Crystal record: Pd5Bi (Cmme)

This crystal was derived from Pd5As (C2/m) by replacing As by Bi.

Method
The geometry is from PBEsol (our DFT code, 420 eV cutoff) under symmetry constraints. Values from the hybrid HSE06 (our DFT code), the machine-learned potential MACE-MPA-0 and r2SCAN (our DFT code) follow a separate relaxation.

Computing times, on virtual CPUs of a shared AMD EPYC server
Method | k-points | One run
PBEsol (our DFT code) | 7×7×4 | 52 s on 1 CPU
mBEEF (VASP) | 7×7×4 | not given
r2SCAN (our DFT code) | 7×7×4 | 72 s on 1 CPU
HSE06 (our DFT code) | 7×7×4 | 87 s on 8 CPUs
MACE-MPA-0 | n/a | under 1 s on 1 CPU
One run is the wall time to compute the 12-atom cell from scratch, at fixed geometry with those k-points, plus any analysis of its bands, orbitals and charges, which differs between methods.

HSE06 tends to make a metal's bands too wide and its moments too large, so a GGA is often nearer to measurement. The density of states is a broadened average over interpolated bands, and can be 20% or more from the value at the Fermi level itself.

Structure
The crystal is orthorhombic (Cmme). Its primitive cell in extended XYZ format, in Å:
12
Lattice="2.8329 -3.9135 0.215 2.8329 3.9135 0.215 -0.6528 0 8.601" pbc="T T T"
Bi 1.302 0 1.616
Bi 3.711 0 7.416
Pd 2.833 -1.957 0.215
Pd 2.833 1.957 0.215
Pd 1.086 0 4.46
Pd 3.927 0 4.571
Pd 0.877 0 7.214
Pd 4.136 0 1.817
Pd 2.402 -1.957 5.895
Pd 2.611 1.957 3.136
Pd 2.611 -1.957 3.136
Pd 2.402 1.957 5.895

Properties
Formation energy (eV/atom): PBEsol gives −0.192, HSE06 gives −0.349, MACE-MPA-0 gives −0.199, r2SCAN gives −0.193
Volume per atom (Å³): PBEsol gives 15.98, HSE06 gives 16.27, MACE-MPA-0 gives 16.88, r2SCAN gives 16.38
Bulk modulus (GPa): MACE-MPA-0 gives 139, r2SCAN gives 153
Density of states within 0.4 eV of E_F (states/eV per atom): PBEsol gives 0.79, HSE06 gives 0.41, r2SCAN gives 0.70
Shear modulus (GPa): MACE-MPA-0 gives 35, r2SCAN gives 36
Debye temperature from elasticity (K): MACE-MPA-0 gives 222, r2SCAN gives 224

It has no band gap in PBEsol, and the states at the Fermi level are mainly Pd d. It has none in HSE06 either.

Stability
At 0 K, PBEsol finds no imaginary vibration at the zone centre.